Relaxed structures: ScPd2Sn

A uniaxial stress strained ScPd2Sn along [001]. Positive strain is tensile. The atoms and the rest of the lattice relaxed, so that the only stress is the imposed one.

ScPd2Sn (Fm-3m), relaxed in SCAN+rVV10 (VASP):
{"group": "Fm-3m", "cell": {"a": 6.504}, "sites": [["Pd", "8c", 0.25, 0.25, 0.25], ["Sc", "4a", 0, 0, 0], ["Sn", "4b", 0, 0, 0.5]]}

ScPd2Sn (Fm-3m), +1% uniaxial strain along [001], relaxed in r2SCAN (our DFT code):
{"group": "I4/mmm", "cell": {"a": 4.603, "c": 6.605}, "sites": [["Pd", "4d", 0, 0.5, 0.25], ["Sc", "2a", 0, 0, 0], ["Sn", "2b", 0, 0, 0.5]]}

ScPd2Sn (Fm-3m), +1% uniaxial strain along [001], relaxed in PBEsol (our DFT code):
{"group": "I4/mmm", "cell": {"a": 4.57, "c": 6.558}, "sites": [["Pd", "4d", 0, 0.5, 0.25], ["Sc", "2a", 0, 0, 0], ["Sn", "2b", 0, 0, 0.5]]}

ScPd2Sn (Fm-3m), +1% uniaxial strain along [001], relaxed in SCAN+rVV10 (VASP):
{"group": "I4/mmm", "cell": {"a": 4.579, "c": 6.569}, "sites": [["Pd", "4d", 0, 0.5, 0.25], ["Sc", "2a", 0, 0, 0], ["Sn", "2b", 0, 0, 0.5]]}

ScPd2Sn (Fm-3m), +1% uniaxial strain along [001], relaxed in rev-vdW-DF2 (CP2K):
{"group": "I4/mmm", "cell": {"a": 4.644, "c": 6.664}, "sites": [["Pd", "4d", 0, 0.5, 0.25], ["Sc", "2a", 0, 0, 0], ["Sn", "2b", 0, 0, 0.5]]}

ScPd2Sn (Fm-3m), +2% uniaxial strain along [001], relaxed in r2SCAN (our DFT code):
{"group": "I4/mmm", "cell": {"a": 4.583, "c": 6.67}, "sites": [["Pd", "4d", 0, 0.5, 0.25], ["Sc", "2a", 0, 0, 0], ["Sn", "2b", 0, 0, 0.5]]}

ScPd2Sn (Fm-3m), +2% uniaxial strain along [001], relaxed in PBEsol (our DFT code):
{"group": "I4/mmm", "cell": {"a": 4.55, "c": 6.623}, "sites": [["Pd", "4d", 0, 0.5, 0.25], ["Sc", "2a", 0, 0, 0], ["Sn", "2b", 0, 0, 0.5]]}

ScPd2Sn (Fm-3m), +2% uniaxial strain along [001], relaxed in SCAN+rVV10 (VASP):
{"group": "I4/mmm", "cell": {"a": 4.558, "c": 6.634}, "sites": [["Pd", "4d", 0, 0.5, 0.25], ["Sc", "2a", 0, 0, 0], ["Sn", "2b", 0, 0, 0.5]]}

ScPd2Sn (Fm-3m), +2% uniaxial strain along [001], relaxed in rev-vdW-DF2 (CP2K):
{"group": "I4/mmm", "cell": {"a": 4.623, "c": 6.73}, "sites": [["Pd", "4d", 0, 0.5, 0.25], ["Sc", "2a", 0, 0, 0], ["Sn", "2b", 0, 0, 0.5]]}

ScPd2Sn (Fm-3m), +3% uniaxial strain along [001], relaxed in r2SCAN (our DFT code):
{"group": "I4/mmm", "cell": {"a": 4.563, "c": 6.735}, "sites": [["Pd", "4d", 0, 0.5, 0.25], ["Sc", "2a", 0, 0, 0], ["Sn", "2b", 0, 0, 0.5]]}

ScPd2Sn (Fm-3m), +3% uniaxial strain along [001], relaxed in PBEsol (our DFT code):
{"group": "I4/mmm", "cell": {"a": 4.529, "c": 6.688}, "sites": [["Pd", "4d", 0, 0.5, 0.25], ["Sc", "2a", 0, 0, 0], ["Sn", "2b", 0, 0, 0.5]]}

ScPd2Sn (Fm-3m), +3% uniaxial strain along [001], relaxed in SCAN+rVV10 (VASP):
{"group": "I4/mmm", "cell": {"a": 4.537, "c": 6.699}, "sites": [["Pd", "4d", 0, 0.5, 0.25], ["Sc", "2a", 0, 0, 0], ["Sn", "2b", 0, 0, 0.5]]}

ScPd2Sn (Fm-3m), +3% uniaxial strain along [001], relaxed in rev-vdW-DF2 (CP2K):
{"group": "I4/mmm", "cell": {"a": 4.602, "c": 6.796}, "sites": [["Pd", "4d", 0, 0.5, 0.25], ["Sc", "2a", 0, 0, 0], ["Sn", "2b", 0, 0, 0.5]]}

ScPd2Sn (Fm-3m), +3% uniaxial strain along [001], other dimensions held, relaxed in r2SCAN (our DFT code):
{"group": "I4/mmm", "cell": {"a": 4.624, "c": 6.735}, "sites": [["Pd", "4d", 0, 0.5, 0.25], ["Sc", "2a", 0, 0, 0], ["Sn", "2b", 0, 0, 0.5]]}

ScPd2Sn (Fm-3m), +3% uniaxial strain along [001], other dimensions held, relaxed in PBEsol (our DFT code):
{"group": "I4/mmm", "cell": {"a": 4.591, "c": 6.688}, "sites": [["Pd", "4d", 0, 0.5, 0.25], ["Sc", "2a", 0, 0, 0], ["Sn", "2b", 0, 0, 0.5]]}

ScPd2Sn (Fm-3m), +3% uniaxial strain along [001], other dimensions held, relaxed in SCAN+rVV10 (VASP):
{"group": "I4/mmm", "cell": {"a": 4.599, "c": 6.699}, "sites": [["Pd", "4d", 0, 0.5, 0.25], ["Sc", "2a", 0, 0, 0], ["Sn", "2b", 0, 0, 0.5]]}

ScPd2Sn (Fm-3m), +3% uniaxial strain along [001], other dimensions held, relaxed in rev-vdW-DF2 (CP2K):
{"group": "I4/mmm", "cell": {"a": 4.665, "c": 6.796}, "sites": [["Pd", "4d", 0, 0.5, 0.25], ["Sc", "2a", 0, 0, 0], ["Sn", "2b", 0, 0, 0.5]]}
